Crystal record: HfSi5Ge6 (Cm)

HfSi5Ge6 was built from SnSi5Ge6 (Cm; itself made from SiGe by substitution) by replacing Sn by Hf.

Method
Structure relaxed by PBE in the program VASP. Also run on that structure: the hybrid PBE0@PBE (GPAW) and r2SCAN (VASP).

Computing times, on virtual CPUs of a shared server
Method | k-points | One run
PBE (VASP) | 9×9×3 | not given
r2SCAN (VASP) | 9×9×3 | not given
PBE0@PBE (GPAW) | 5×5×2 | 9.6 min on 4 CPUs
One run is the wall time to compute the 12-atom cell from scratch, at fixed geometry with those k-points, plus any analysis of its bands, orbitals and charges, which differs between methods.

The PBE0@PBE k-mesh misses a band edge, which was reached by a step of 0.13 eV along the PBE bands.

Structure
data_HfSi5Ge6
_symmetry_space_group_name_H-M 'Cm'
_symmetry_Int_Tables_number 8
_cell_length_a 13.443
_cell_length_b 3.989
_cell_length_c 11.454
_cell_angle_alpha 90
_cell_angle_beta 115.16
_cell_angle_gamma 90
loop_
_atom_site_label
_atom_site_fract_x
_atom_site_fract_y
_atom_site_fract_z
Si1 0.0015 0 0.9966
Si2 0.3342 0 0.6679
Si3 0.003 0 0.5085
Si4 0.6655 0 0.3409
Si5 0.6633 0 0.8249
Ge1 0.5024 0 0.8727
Ge2 0.8355 0 0.5439
Ge3 0.5081 0 0.3909
Ge4 0.1548 0 0.2121
Ge5 0.8311 0 0.0179
Ge6 0.168 0 0.7072
Hf1 0.3327 0 0.1666

Hf has 4 Ge at 2.62 to 2.66 Å; Si has 4 Ge at 2.40 to 2.47 Å.

Stability
In PBE it is unstable against its elements.

Properties
Band gap (eV): PBE gives 0.13, PBE0@PBE gives 1.26, r2SCAN gives 0.37
Formation energy (eV/atom): PBE gives 0.163
Volume per atom (Å³): PBE gives 23.17

The tight-binding model GFN1-xTB has no result, as it failed a test of convergence. The machine-learned potential MACE-MPA-0 has no result, as it relaxes the crystal to another structure.